Relaxed structures: W3CrB4

In W3CrB4, one B atom in 16 (site 4 of 4) was replaced by C, Ga or Se. All runs used one cell of 32 atoms, in which the atoms and the lattice relaxed.

W3CrB4 (P1), relaxed in r2SCAN:
32
Lattice="-0.0003 6.1724 -0.0006 -6.1443 -3.0859 -0.0005 1.5372 1.5422 8.3199" pbc="T T T"
W -3.072 0.001 0
W 0 0 0
W -3.072 3.087 -0.001
W 0 3.087 0
B -4.608 -1.543 0.729
B -4.608 1.543 0.728
B -1.536 1.543 0.729
B -1.536 4.629 0.729
B -3.072 1.543 1.793
B 0 1.543 1.794
B -3.073 4.63 1.793
B 0 4.629 1.794
W -4.608 0 2.468
W -1.536 0 2.468
W -4.608 3.086 2.467
W -1.536 3.086 2.468
Cr -3.072 1.542 4.21
Cr 0 1.542 4.21
Cr -3.072 4.628 4.21
Cr 0 4.628 4.21
B -4.607 -0.001 4.787
B -1.535 -0.001 4.788
B -4.607 3.085 4.787
B -1.535 3.085 4.787
B -4.608 -1.543 5.795
B -4.608 1.543 5.794
B -1.536 1.543 5.795
B -1.536 4.629 5.794
W -3.071 0 6.535
W -3.071 3.086 6.535
W 0.001 3.086 6.535
W 0.001 6.172 6.535

W3CrB4 (P1), relaxed in PBEsol:
32
Lattice="-0.0003 6.1537 -0.0006 -6.1266 -3.0765 -0.0006 1.5328 1.5375 8.3009" pbc="T T T"
W -3.063 0.001 -0.001
W 0 0 0
W -3.063 3.077 -0.001
W 0 3.077 -0.001
B -4.595 -1.539 0.727
B -4.595 1.538 0.727
B -1.531 1.538 0.727
B -1.532 4.615 0.727
B -3.064 1.539 1.792
B 0 1.539 1.793
B -3.064 4.616 1.792
B 0 4.616 1.792
W -4.595 0 2.464
W -1.532 0 2.465
W -4.595 3.077 2.464
W -1.532 3.076 2.464
Cr -3.063 1.538 4.202
Cr 0 1.538 4.202
Cr -3.063 4.615 4.201
Cr 0 4.615 4.202
B -4.594 -0.001 4.774
B -1.531 -0.001 4.775
B -4.594 3.076 4.774
B -1.531 3.076 4.774
B -4.594 -1.539 5.779
B -4.595 1.538 5.779
B -1.531 1.538 5.78
B -1.531 4.615 5.779
W -3.062 0 6.518
W -3.063 3.077 6.518
W 0.001 3.076 6.518
W 0.001 6.153 6.518

W3CrB4 (started in P1), relaxed in HSE06:
{"group": "Cm", "cell": {"a": 16.86, "b": 3.079, "c": 3.062, "beta": 100.45}, "sites": [["B", "2a", 0.0438, 0.5, 0.544], ["B", "2a", 0.1077, 0.5, 0.1075], ["B", "2a", 0.2876, 0, 0.7878], ["B", "2a", 0.3482, 0.5, 0.8479], ["Cr", "2a", 0.253, 0.5, 0.2529], ["W", "2a", 0.0002, 0, 0.0002], ["W", "2a", 0.1486, 0, 0.6487], ["W", "2a", 0.3929, 0, 0.3929]]}

C substituting for B (site 4 of 4) in W3CrB4 (P1), 1 in 16, relaxed in r2SCAN:
32
Lattice="0 6.1633 0.0001 -6.1779 -3.0816 -0.0004 1.5449 1.541 8.2609" pbc="T T T"
W -6.174 -0.004 0.006
B -4.632 -1.538 0.733
B -4.634 1.539 0.732
B -1.545 1.541 0.717
B -1.543 4.623 0.716
B -3.095 1.539 1.787
B 0.005 1.543 1.789
B -3.091 4.625 1.787
B 0.004 4.62 1.787
W -4.634 0 2.483
W -1.524 0 2.452
W -4.634 3.082 2.46
W -1.563 3.081 2.453
Cr -3.027 1.454 4.192
Cr -0.063 1.628 4.19
Cr -0.062 4.532 4.189
Cr -3.023 4.709 4.189
B -4.635 3.081 4.72
C -4.635 -0.005 4.754
B -1.49 0 4.757
B -1.597 3.081 4.759
B -4.633 -1.532 5.708
B -4.634 1.534 5.714
B -1.544 1.541 5.779
B -1.544 4.623 5.777
W -3.089 0.001 6.482
W -3.1 3.083 6.478
W 0 3.083 6.485
W 0.01 6.164 6.479
W -1.547 4.623 8.247
W -4.63 -1.536 8.254
W -1.548 1.541 8.26

C substituting for B (site 4 of 4) in W3CrB4 (P1), 1 in 16, relaxed in PBEsol:
32
Lattice="-0.0001 6.1448 -0.0004 -6.1555 -3.0723 -0.0003 1.5395 1.5356 8.2485" pbc="T T T"
W -6.152 -0.004 0.005
B -4.615 -1.534 0.731
B -4.617 1.534 0.728
B -1.54 1.536 0.717
B -1.538 4.609 0.716
B -3.083 1.534 1.786
B 0.004 1.539 1.789
B -3.079 4.612 1.786
B 0.003 4.606 1.786
W -4.617 0 2.478
W -1.518 0 2.45
W -4.617 3.072 2.458
W -1.56 3.072 2.45
Cr -3.034 1.435 4.187
Cr -0.044 1.637 4.186
Cr -0.045 4.505 4.185
Cr -3.032 4.71 4.185
C -4.617 -0.003 4.743
B -1.479 0 4.746
B -4.618 3.071 4.713
B -1.597 3.071 4.746
B -4.616 -1.529 5.705
B -4.617 1.53 5.709
B -1.538 1.536 5.764
B -1.539 4.608 5.762
W -3.079 0 6.472
W -3.089 3.073 6.466
W 0.002 3.073 6.474
W 0.01 6.145 6.467
W -4.613 -1.531 8.241
W -1.541 1.536 8.247
W -1.54 4.608 8.235

Ga substituting for B (site 4 of 4) in W3CrB4 (P1), 1 in 16, relaxed in r2SCAN:
32
Lattice="0.0001 6.25 -0.0006 -6.1856 -3.1251 0.0004 1.5463 1.5617 8.4042" pbc="T T T"
W -3.085 3.124 0.015
W -0.009 6.241 0.02
B -4.644 -1.581 0.71
B -4.638 1.58 0.703
B -1.549 4.687 0.748
B -1.542 1.563 0.752
B -0.004 1.548 1.793
B -3.086 1.577 1.794
B -3.092 4.673 1.792
B -0.004 4.702 1.797
W -4.638 0.002 2.32
W -1.579 -0.003 2.493
W -4.639 3.122 2.5
W -1.514 3.127 2.491
Cr -0.106 1.394 4.242
Cr -2.987 1.728 4.243
Cr -2.984 4.522 4.244
Cr -0.107 4.855 4.242
Ga -4.639 -0.003 4.681
B -1.631 -0.001 4.855
B -4.637 3.125 4.863
B -1.464 3.125 4.853
B -1.546 1.562 5.859
B -1.548 4.687 5.863
B -4.638 -1.646 5.968
B -4.639 1.645 5.957
W -3.067 3.122 6.631
W -0.025 6.249 6.627
W -3.067 0.003 6.658
W -0.027 3.124 6.654
W -1.527 1.561 8.39
W 1.527 4.698 8.395

Ga substituting for B (site 4 of 4) in W3CrB4 (P1), 1 in 16, relaxed in PBEsol:
32
Lattice="0 6.2284 -0.0006 -6.1691 -3.1142 0.0003 1.5422 1.5563 8.3859" pbc="T T T"
W -3.075 3.114 0.013
W -0.01 6.219 0.018
B -4.632 -1.576 0.706
B -4.625 1.576 0.701
B -1.538 1.557 0.749
B -1.546 4.671 0.747
B -0.005 1.541 1.791
B -3.077 1.573 1.791
B -3.082 4.655 1.79
B -0.005 4.688 1.796
W -4.626 0.002 2.315
W -1.577 -0.003 2.489
W -4.626 3.112 2.495
W -1.509 3.116 2.488
Cr -0.11 1.387 4.234
Cr -2.974 1.725 4.236
Cr -2.972 4.505 4.237
Cr -0.111 4.84 4.234
Ga -4.627 -0.002 4.669
B -1.634 -0.001 4.841
B -4.625 3.114 4.845
B -1.452 3.114 4.84
B -1.542 1.556 5.85
B -4.626 1.639 5.944
B -1.543 4.671 5.854
B -4.625 -1.639 5.955
W -3.06 0.003 6.645
W -3.059 3.111 6.615
W -0.025 3.113 6.639
W -0.025 6.227 6.61
W -1.523 1.556 8.372
W 1.523 4.682 8.376

Ga substituting for B (site 4 of 4) in W3CrB4 (P1), 1 in 16, relaxed in HSE06:
32
Lattice="0.0003 6.2426 -0.0009 -6.1531 -3.1216 0.0003 1.5386 1.5594 8.3805" pbc="T T T"
W -3.069 3.12 0.022
W -0.009 6.233 0.026
B -4.619 -1.579 0.71
B -4.613 1.578 0.699
B -1.541 4.682 0.746
B -1.534 1.561 0.752
B -0.004 1.545 1.787
B -3.069 1.575 1.787
B -3.076 4.667 1.784
B -0.005 4.697 1.789
W -4.614 0.004 2.311
W -1.574 -0.003 2.489
W -4.614 3.117 2.505
W -1.502 3.125 2.487
Cr -0.09 1.383 4.224
Cr -2.987 1.734 4.225
Cr -2.985 4.505 4.226
Cr -0.089 4.859 4.224
Ga -4.614 -0.004 4.666
B -1.611 -0.001 4.837
B -1.466 3.12 4.835
B -4.612 3.121 4.864
B -1.538 1.559 5.822
B -1.54 4.681 5.826
B -4.614 1.646 5.945
B -4.613 -1.648 5.959
W -3.048 0.004 6.64
W -3.048 3.116 6.62
W -0.028 3.121 6.634
W -0.027 6.241 6.615
W -1.519 1.559 8.368
W 1.519 4.692 8.375

Se substituting for B (site 4 of 4) in W3CrB4 (P1), 1 in 16, relaxed in r2SCAN:
32
Lattice="-0.0007 6.2724 -0.0007 -6.2243 -3.1355 0.0025 1.5531 1.567 8.3639" pbc="T T T"
W -3.101 3.138 0.006
W -0.01 6.264 0.012
B -4.67 -1.585 0.693
B -4.67 1.586 0.695
B -1.554 1.568 0.744
B -1.555 4.705 0.746
B -3.101 1.584 1.784
B -0.009 1.552 1.784
B -3.106 4.689 1.783
B -0.01 4.72 1.789
W -4.666 0.002 2.307
W -1.575 0.001 2.475
W -4.667 3.136 2.468
W -1.542 3.138 2.474
Cr -0.11 1.394 4.254
Cr -3.003 1.744 4.252
Cr -3.004 4.532 4.253
Cr -0.116 4.873 4.256
Se -4.67 -0.001 4.629
B -1.627 0 4.825
B -4.673 3.136 4.82
B -1.488 3.137 4.825
B -1.559 1.567 5.835
B -1.563 4.704 5.842
B -4.667 -1.715 5.976
B -4.674 1.713 5.965
W -3.094 0.005 6.596
W -3.072 3.13 6.608
W -0.025 3.133 6.591
W -0.047 6.273 6.603
W -1.533 1.566 8.349
W 1.527 4.712 8.356

Se substituting for B (site 4 of 4) in W3CrB4 (P1), 1 in 16, relaxed in PBEsol:
32
Lattice="-0.0006 6.2493 -0.0006 -6.2025 -3.1241 0.0024 1.5477 1.5614 8.3481" pbc="T T T"
W -3.09 3.126 0.006
W -0.011 6.241 0.01
B -4.653 -1.58 0.69
B -4.652 1.581 0.693
B -1.549 1.562 0.741
B -1.55 4.688 0.745
B -0.009 1.545 1.782
B -3.09 1.58 1.782
B -3.095 4.67 1.781
B -0.011 4.704 1.786
W -4.649 0.001 2.305
W -1.57 0.001 2.471
W -4.652 3.125 2.464
W -1.534 3.126 2.471
Cr -0.108 1.392 4.247
Cr -2.993 1.733 4.244
Cr -2.995 4.518 4.245
Cr -0.114 4.853 4.247
Se -4.654 0 4.622
B -1.626 0 4.813
B -4.655 3.123 4.805
B -1.48 3.126 4.813
B -1.553 1.561 5.828
B -1.557 4.687 5.834
B -4.651 -1.703 5.963
B -4.658 1.702 5.954
W -3.085 0.006 6.585
W -3.062 3.118 6.594
W -0.024 3.122 6.58
W -0.046 6.25 6.589
W -1.529 1.56 8.334
W 1.523 4.695 8.34

Se substituting for B (site 4 of 4) in W3CrB4 (P1), 1 in 16, relaxed in HSE06:
32
Lattice="-0.001 6.265 -0.0016 -6.1962 -3.1315 0.0042 1.5444 1.5639 8.3239" pbc="T T T"
W -3.088 3.134 0.01
W -0.01 6.257 0.017
B -4.648 -1.583 0.694
B -4.651 1.583 0.691
B -1.548 1.566 0.743
B -1.547 4.7 0.741
B -3.086 1.582 1.772
B -0.008 1.551 1.774
B -3.094 4.685 1.77
B -0.01 4.715 1.777
W -4.643 0.005 2.302
W -1.57 0 2.47
W -4.643 3.13 2.47
W -1.535 3.135 2.467
Cr -0.091 1.384 4.232
Cr -3.002 1.755 4.226
Cr -3.01 4.517 4.229
Cr -0.104 4.873 4.235
Se -4.649 -0.002 4.612
B -1.61 0.001 4.798
B -4.657 3.129 4.821
B -1.492 3.135 4.798
B -1.553 1.564 5.785
B -1.559 4.698 5.793
B -4.655 1.714 5.944
B -4.648 -1.72 5.958
W -3.08 0.007 6.556
W -3.055 3.122 6.58
W -0.029 3.128 6.551
W -0.054 6.262 6.576
W -1.526 1.564 8.309
W 1.516 4.705 8.318
